Tetragonal Au4Al5In3 from first principles

Au4Al5In3 was derived from AuGa2 (Fm-3m) by replacing 62.5% of the Ga by Al in an ordered pattern, then rearranging the Al and Ga atoms into a pattern of space group P-42m, then replacing Ga by In.

How was it computed?
PBE: plane-wave DFT, gave the structure
PET-OMat-S: machine-learned potential, relaxed for itself

Computing times, on virtual CPUs of a shared Intel Xeon (Granite Rapids) server
Method | k-points | One run
PBE | 5×5×5 | 78 s on 1 CPU
r2SCAN+SOC | 5×5×5 | 5 min on 2 CPUs
PET-OMat-S | n/a | under 1 s on 1 CPU
One run is the wall time to compute the 12-atom cell from scratch, at fixed geometry with those k-points, plus any analysis of its bands, orbitals and charges, which differs between methods.

The density of states is a broadened average over interpolated bands, and can be 20% or more from the value at the Fermi level itself.

Where are the atoms?
The crystal is tetragonal (P-42m). Its primitive cell in JSON:
{"lattice_angstrom": [[0.0, -6.3053, 0.0], [-6.2676, 0.0, 0.0], [0.0, 0.0, -6.2676]], "species": ["Al", "Al", "Al", "Al", "Al", "In", "In", "In", "Au", "Au", "Au", "Au"], "fractional": [[0.75, 0.75, 0.75], [0.25, 0.75, 0.25], [0.25, 0.25, 0.75], [0.25, 0.25, 0.25], [0.25, 0.75, 0.75], [0.75, 0.25, 0.25], [0.75, 0.25, 0.75], [0.75, 0.75, 0.25], [0.0292, 0.9924, 0.9924], [0.4708, 0.9924, 0.5076], [0.4708, 0.5076, 0.9924], [0.0292, 0.5076, 0.5076]]}

What does the calculation predict?
Formation energy (eV/atom): PBE gives −0.324, PET-OMat-S gives −0.336
Volume per atom (Å³): PBE gives 20.64, PET-OMat-S gives 20.67
Bulk modulus (GPa): PET-OMat-S gives 81
Density of states within 0.4 eV of E_F (states/eV per atom): PBE gives 0.32

It has no band gap in PBE.

What is known of its stability?
At 0 K, PET-OMat-S finds no imaginary vibration at the zone centre.